Computed properties of WIn8 (I4/mmm)

WIn8 was built from CrAl8 (I4/mmm) by replacing Cr by W, then replacing Al by In.

How was it computed?
Structure relaxed by r2SCAN in our DFT code. Relaxed separately: PBEsol (our DFT code), the hybrid HSEsol (our DFT code) and SG4 (VASP).

Computing times, on virtual CPUs of a shared AMD EPYC server
Method | k-points | One run
r2SCAN (our DFT code) | 8×8×8 | 85 s on 1 CPU
r2SCAN (GPAW) | 8×8×8 | not given
PBEsol (our DFT code) | 8×8×8 | 51 s on 1 CPU
SG4 (VASP) | 8×8×8 | not given
r2SCAN+SOC (our DFT code) | 8×8×8 | 1.7 min on 2 CPUs
HSE06 (our DFT code) | 8×8×8 | 54 s on 16 CPUs
HSEsol (our DFT code) | 8×8×8 | 53 s on 16 CPUs
One run is the wall time to compute the 9-atom cell from scratch, at fixed geometry with those k-points, plus any analysis of its bands, orbitals and charges, which differs between methods.

A machine-learned potential finds that this structure, once disturbed, distorts and gains at least 132 meV per atom. HSEsol tends to make a metal's bands too wide and its moments too large, so a GGA is often nearer to measurement. HSEsol is HSE06's screened hybrid on PBEsol in place of PBE. SG4 is a GGA for solids, built on the semiclassical atom's expansion to fourth order. The density of states is a broadened average over interpolated bands, and can be 20% or more from the value at the Fermi level itself.

What does the calculation predict?
Property | Method and value
Formation energy (eV/atom) | r2SCAN gives 0.333, PBEsol gives 0.323, SG4 gives 0.315
Volume per atom (Å³) | r2SCAN gives 23.42, PBEsol gives 22.87, HSEsol gives 22.57, SG4 gives 22.73
Density of states at E_F (states/eV per atom) | r2SCAN gives 0.61, PBEsol gives 0.62, HSEsol gives 0.53, SG4 gives 0.62

It has no band gap in r2SCAN, and the states at the Fermi level are mainly In p, W d and In s. It has none in HSE06 or HSEsol either. The machine-learned potential MACE-MPA-0 has no result, as it relaxes the crystal to another structure.

What is known of its stability?
At 0 K, PBEsol finds it unstable against strain. In r2SCAN it is unstable against its elements.

Where are the atoms?
data_WIn8
_symmetry_space_group_name_H-M 'I4/mmm'
_symmetry_Int_Tables_number 139
_cell_length_a 10.145
_cell_length_b 10.145
_cell_length_c 4.095
_cell_angle_alpha 90
_cell_angle_beta 90
_cell_angle_gamma 90
loop_
_atom_site_label
_atom_site_fract_x
_atom_site_fract_y
_atom_site_fract_z
In1 0.3469 0.3469 0
In2 0 0.3233 0
W1 0 0 0